Relaxed structures: RuAl

A uniaxial stress strained RuAl along [111]. Positive strain is tensile. The atoms and the rest of the lattice relaxed, so that the only stress is the imposed one.

RuAl (Pm-3m), relaxed in vdW-DF-cx (VASP):
{"group": "Pm-3m", "cell": {"a": 2.985}, "sites": [["Al", "1b", 0.5, 0.5, 0.5], ["Ru", "1a", 0, 0, 0]]}

RuAl (Pm-3m), -1.5% uniaxial strain along [111], relaxed in r2SCAN (our DFT code):
{"group": "R-3m", "cell": {"a": 4.233, "c": 5.088}, "sites": [["Al", "3b", 0, 0, 0.5], ["Ru", "3a", 0, 0, 0]]}

RuAl (Pm-3m), -1.5% uniaxial strain along [111], relaxed in PBEsol (our DFT code):
{"group": "R-3m", "cell": {"a": 4.224, "c": 5.077}, "sites": [["Al", "3b", 0, 0, 0.5], ["Ru", "3a", 0, 0, 0]]}

RuAl (Pm-3m), -1.5% uniaxial strain along [111], relaxed in vdW-DF-cx (VASP):
{"group": "R-3m", "cell": {"a": 4.236, "c": 5.092}, "sites": [["Al", "3b", 0, 0, 0.5], ["Ru", "3a", 0, 0, 0]]}

RuAl (Pm-3m), -1.5% uniaxial strain along [111], relaxed in r2SCAN-L (VASP):
{"group": "R-3m", "cell": {"a": 4.247, "c": 5.105}, "sites": [["Al", "3b", 0, 0, 0.5], ["Ru", "3a", 0, 0, 0]]}

RuAl (Pm-3m), -1.5% uniaxial strain along [111], relaxed in HSE06 (our DFT code):
{"group": "R-3m", "cell": {"a": 4.219, "c": 5.071}, "sites": [["Al", "3b", 0, 0, 0.5], ["Ru", "3a", 0, 0, 0]]}

RuAl (Pm-3m), -1.5% uniaxial strain along [111], relaxed in rev-vdW-DF2 (CP2K):
{"group": "R-3m", "cell": {"a": 4.262, "c": 5.123}, "sites": [["Al", "3b", 0, 0, 0.5], ["Ru", "3a", 0, 0, 0]]}

RuAl (Pm-3m), -3% uniaxial strain along [111], relaxed in r2SCAN (our DFT code):
{"group": "R-3m", "cell": {"a": 4.248, "c": 5.01}, "sites": [["Al", "3b", 0, 0, 0.5], ["Ru", "3a", 0, 0, 0]]}

RuAl (Pm-3m), -3% uniaxial strain along [111], relaxed in vdW-DF-cx (VASP):
{"group": "R-3m", "cell": {"a": 4.251, "c": 5.014}, "sites": [["Al", "3b", 0, 0, 0.5], ["Ru", "3a", 0, 0, 0]]}

RuAl (Pm-3m), -3% uniaxial strain along [111], relaxed in r2SCAN-L (VASP):
{"group": "R-3m", "cell": {"a": 4.263, "c": 5.027}, "sites": [["Al", "3b", 0, 0, 0.5], ["Ru", "3a", 0, 0, 0]]}

RuAl (Pm-3m), -3% uniaxial strain along [111], relaxed in HSE06 (our DFT code):
{"group": "R-3m", "cell": {"a": 4.234, "c": 4.994}, "sites": [["Al", "3b", 0, 0, 0.5], ["Ru", "3a", 0, 0, 0]]}

RuAl (Pm-3m), -3% uniaxial strain along [111], relaxed in rev-vdW-DF2 (CP2K):
{"group": "R-3m", "cell": {"a": 4.278, "c": 5.045}, "sites": [["Al", "3b", 0, 0, 0.5], ["Ru", "3a", 0, 0, 0]]}

RuAl (Pm-3m), -4.5% uniaxial strain along [111], relaxed in r2SCAN (our DFT code):
{"group": "R-3m", "cell": {"a": 4.263, "c": 4.933}, "sites": [["Al", "3b", 0, 0, 0.5], ["Ru", "3a", 0, 0, 0]]}

RuAl (Pm-3m), -4.5% uniaxial strain along [111], relaxed in PBEsol (our DFT code):
{"group": "R-3m", "cell": {"a": 4.254, "c": 4.923}, "sites": [["Al", "3b", 0, 0, 0.5], ["Ru", "3a", 0, 0, 0]]}

RuAl (Pm-3m), -4.5% uniaxial strain along [111], relaxed in vdW-DF-cx (VASP):
{"group": "R-3m", "cell": {"a": 4.267, "c": 4.937}, "sites": [["Al", "3b", 0, 0, 0.5], ["Ru", "3a", 0, 0, 0]]}

RuAl (Pm-3m), -4.5% uniaxial strain along [111], relaxed in r2SCAN-L (VASP):
{"group": "R-3m", "cell": {"a": 4.278, "c": 4.949}, "sites": [["Al", "3b", 0, 0, 0.5], ["Ru", "3a", 0, 0, 0]]}

RuAl (Pm-3m), -4.5% uniaxial strain along [111], relaxed in r2SCAN+rVV10 (our DFT code):
{"group": "R-3m", "cell": {"a": 4.254, "c": 4.923}, "sites": [["Al", "3b", 0, 0, 0.5], ["Ru", "3a", 0, 0, 0]]}

RuAl (Pm-3m), -4.5% uniaxial strain along [111], relaxed in HSE06 (our DFT code):
{"group": "R-3m", "cell": {"a": 4.251, "c": 4.917}, "sites": [["Al", "3b", 0, 0, 0.5], ["Ru", "3a", 0, 0, 0]]}

RuAl (Pm-3m), -4.5% uniaxial strain along [111], relaxed in rev-vdW-DF2 (CP2K):
{"group": "R-3m", "cell": {"a": 4.293, "c": 4.967}, "sites": [["Al", "3b", 0, 0, 0.5], ["Ru", "3a", 0, 0, 0]]}

RuAl (Pm-3m), -4.5% uniaxial strain along [111], other dimensions held, relaxed in r2SCAN (our DFT code):
{"group": "R-3m", "cell": {"a": 4.217, "c": 4.933}, "sites": [["Al", "3b", 0, 0, 0.5], ["Ru", "3a", 0, 0, 0]]}

RuAl (Pm-3m), -4.5% uniaxial strain along [111], other dimensions held, relaxed in PBEsol (our DFT code):
{"group": "R-3m", "cell": {"a": 4.209, "c": 4.923}, "sites": [["Al", "3b", 0, 0, 0.5], ["Ru", "3a", 0, 0, 0]]}

RuAl (Pm-3m), -4.5% uniaxial strain along [111], other dimensions held, relaxed in vdW-DF-cx (VASP):
{"group": "R-3m", "cell": {"a": 4.221, "c": 4.937}, "sites": [["Al", "3b", 0, 0, 0.5], ["Ru", "3a", 0, 0, 0]]}

RuAl (Pm-3m), -4.5% uniaxial strain along [111], other dimensions held, relaxed in r2SCAN-L (VASP):
{"group": "R-3m", "cell": {"a": 4.232, "c": 4.949}, "sites": [["Al", "3b", 0, 0, 0.5], ["Ru", "3a", 0, 0, 0]]}

RuAl (Pm-3m), -4.5% uniaxial strain along [111], other dimensions held, relaxed in HSE06 (our DFT code):
{"group": "R-3m", "cell": {"a": 4.204, "c": 4.917}, "sites": [["Al", "3b", 0, 0, 0.5], ["Ru", "3a", 0, 0, 0]]}

RuAl (Pm-3m), -4.5% uniaxial strain along [111], other dimensions held, relaxed in rev-vdW-DF2 (CP2K):
{"group": "R-3m", "cell": {"a": 4.247, "c": 4.967}, "sites": [["Al", "3b", 0, 0, 0.5], ["Ru", "3a", 0, 0, 0]]}
